Relaxed structures: Fe15GaAl4

The amount of Os in Fe15GaAl4 was varied, by putting it in place of one Fe atom (site 3 of 6) in cells of 40 and 20 atoms. In each cell the atoms and the lattice relaxed.

Fe15GaAl4 (P4/mmm), spin-polarized, relaxed in PBEsol:
{"group": "P4/mmm", "cell": {"a": 3.599, "c": 18.002}, "sites": [["Al", "2h", 0.5, 0.5, 0.1999], ["Al", "2h", 0.5, 0.5, 0.4], ["Fe", "1a", 0, 0, 0], ["Fe", "2e", 0, 0.5, 0.5], ["Fe", "2g", 0, 0, 0.1997], ["Fe", "2g", 0, 0, 0.4], ["Fe", "4i", 0, 0.5, 0.0998], ["Fe", "4i", 0, 0.5, 0.3], ["Ga", "1c", 0.5, 0.5, 0]]}

Fe15GaAl4 (P4/mmm), spin-polarized, relaxed in HSE06 (doubtful: it relaxed to a cell whose proportions differ from the given one's by over 8%):
{"group": "P4/mmm", "cell": {"a": 3.614, "c": 19.754}, "sites": [["Al", "2h", 0.5, 0.5, 0.2001], ["Al", "2h", 0.5, 0.5, 0.4], ["Fe", "1a", 0, 0, 0], ["Fe", "2e", 0, 0.5, 0.5], ["Fe", "2g", 0, 0, 0.2], ["Fe", "2g", 0, 0, 0.3999], ["Fe", "4i", 0, 0.5, 0.1003], ["Fe", "4i", 0, 0.5, 0.3], ["Ga", "1c", 0.5, 0.5, 0]]}

Fe15GaAl4 (P4/mmm), spin-polarized, relaxed in HISS (doubtful: it relaxed to a cell whose proportions differ from the given one's by over 8%):
{"group": "P4/mmm", "cell": {"a": 3.619, "c": 19.785}, "sites": [["Al", "2h", 0.5, 0.5, 0.2], ["Al", "2h", 0.5, 0.5, 0.4], ["Fe", "1a", 0, 0, 0], ["Fe", "2e", 0, 0.5, 0.5], ["Fe", "2g", 0, 0, 0.1998], ["Fe", "2g", 0, 0, 0.3998], ["Fe", "4i", 0, 0.5, 0.1], ["Fe", "4i", 0, 0.5, 0.2999], ["Ga", "1c", 0.5, 0.5, 0]]}

Os substituting for Fe (site 3 of 6) in Fe15GaAl4 (P4/mmm), 3.33% Os, spin-polarized, relaxed in r2SCAN:
{"group": "I4mm", "cell": {"a": 5.129, "c": 37.109}, "sites": [["Al", "4b", 0, 0.5, 0.1], ["Al", "4b", 0, 0.5, 0.2014], ["Al", "4b", 0, 0.5, 0.3006], ["Al", "4b", 0, 0.5, 0.3995], ["Fe", "2a", 0, 0, 0.2017], ["Fe", "2a", 0, 0, 0.3006], ["Fe", "2a", 0, 0, 0.3997], ["Fe", "2a", 0, 0, 0.4982], ["Fe", "2a", 0, 0, 0.5998], ["Fe", "2a", 0, 0, 0.7018], ["Fe", "2a", 0, 0, 0.8005], ["Fe", "2a", 0, 0, 0.8996], ["Fe", "2a", 0, 0, 0.9983], ["Fe", "8c", 0.2478, 0.2478, 0.5483], ["Fe", "8c", 0.248, 0.248, 0.6516], ["Fe", "8c", 0.25, 0.25, 0.3501], ["Fe", "8c", 0.25, 0.25, 0.7511], ["Fe", "8c", 0.25, 0.25, 0.9489], ["Ga", "4b", 0, 0.5, 0.4986], ["Os", "2a", 0, 0, 0.0997]]}

Os substituting for Fe (site 3 of 6) in Fe15GaAl4 (P4/mmm), 3.33% Os, spin-polarized, relaxed in PBEsol:
{"group": "I4mm", "cell": {"a": 5.111, "c": 35.991}, "sites": [["Al", "4b", 0, 0.5, 0.1], ["Al", "4b", 0, 0.5, 0.2009], ["Al", "4b", 0, 0.5, 0.3003], ["Al", "4b", 0, 0.5, 0.3997], ["Fe", "2a", 0, 0, 0.201], ["Fe", "2a", 0, 0, 0.3004], ["Fe", "2a", 0, 0, 0.4], ["Fe", "2a", 0, 0, 0.4985], ["Fe", "2a", 0, 0, 0.5998], ["Fe", "2a", 0, 0, 0.7016], ["Fe", "2a", 0, 0, 0.8001], ["Fe", "2a", 0, 0, 0.8998], ["Fe", "2a", 0, 0, 0.999], ["Fe", "8c", 0.2463, 0.2463, 0.6513], ["Fe", "8c", 0.2465, 0.2465, 0.5486], ["Fe", "8c", 0.2495, 0.2495, 0.2507], ["Fe", "8c", 0.2495, 0.2495, 0.9494], ["Fe", "8c", 0.25, 0.25, 0.85], ["Ga", "4b", 0, 0.5, 0.4991], ["Os", "2a", 0, 0, 0.1]]}

Os substituting for Fe (site 3 of 6) in Fe15GaAl4 (P4/mmm), 6.67% Os, spin-polarized, relaxed in r2SCAN (doubtful):
20
Lattice="3.6507 0 0 0 3.6507 0 0 0 18.456" pbc="T T T"
Fe 1.825 0 1.751
Fe 0 1.825 1.751
Os 0 0 3.685
Al 1.825 1.825 3.693
Fe 1.825 0 5.631
Fe 0 1.825 5.631
Fe 0 0 7.484
Al 1.825 1.825 7.464
Fe 1.825 0 9.294
Fe 0 1.825 9.294
Fe 0 0 11.105
Al 1.825 1.825 11.106
Fe 1.825 0 12.919
Fe 0 1.825 12.919
Fe 0 0 14.736
Al 1.825 1.825 14.731
Fe 1.825 0 16.544
Fe 0 1.825 16.544
Fe 0 0 18.357
Ga 1.825 1.825 18.376

Os substituting for Fe (site 3 of 6) in Fe15GaAl4 (P4/mmm), 6.67% Os, spin-polarized, relaxed in PBEsol:
20
Lattice="3.6254 0 0 0 3.6254 0 0 0 18.006" pbc="T T T"
Fe 1.813 0 1.716
Fe 0 1.813 1.716
Os 0 0 3.599
Al 1.813 1.813 3.603
Fe 1.813 0 5.483
Fe 0 1.813 5.483
Fe 0 0 7.284
Al 1.813 1.813 7.265
Fe 1.813 0 9.046
Fe 0 1.813 9.046
Fe 0 0 10.822
Al 1.813 1.813 10.824
Fe 1.813 0 12.604
Fe 0 1.813 12.604
Fe 0 0 14.39
Al 1.813 1.813 14.383
Fe 1.813 0 16.165
Fe 0 1.813 16.165
Fe 0 0 17.927
Ga 1.813 1.813 17.944

Os substituting for Fe (site 3 of 6) in Fe15GaAl4 (P4/mmm), 6.67% Os, spin-polarized, relaxed in HSE06:
20
Lattice="3.6203 0 0 0 3.6203 0 0 0 19.7333" pbc="T T T"
Fe 1.81 0 1.927
Fe 0 1.81 1.927
Os 0 0 3.954
Al 1.81 1.81 3.951
Fe 1.81 0 5.978
Fe 0 1.81 5.978
Fe 0 0 7.924
Al 1.81 1.81 7.94
Fe 1.81 0 9.878
Fe 0 1.81 9.878
Fe 0 0 11.834
Al 1.81 1.81 11.85
Fe 1.81 0 13.811
Fe 0 1.81 13.811
Fe 0 0 15.785
Al 1.81 1.81 15.771
Fe 1.81 0 17.738
Fe 0 1.81 17.738
Fe 0 0 19.705
Ga 1.81 1.81 19.688
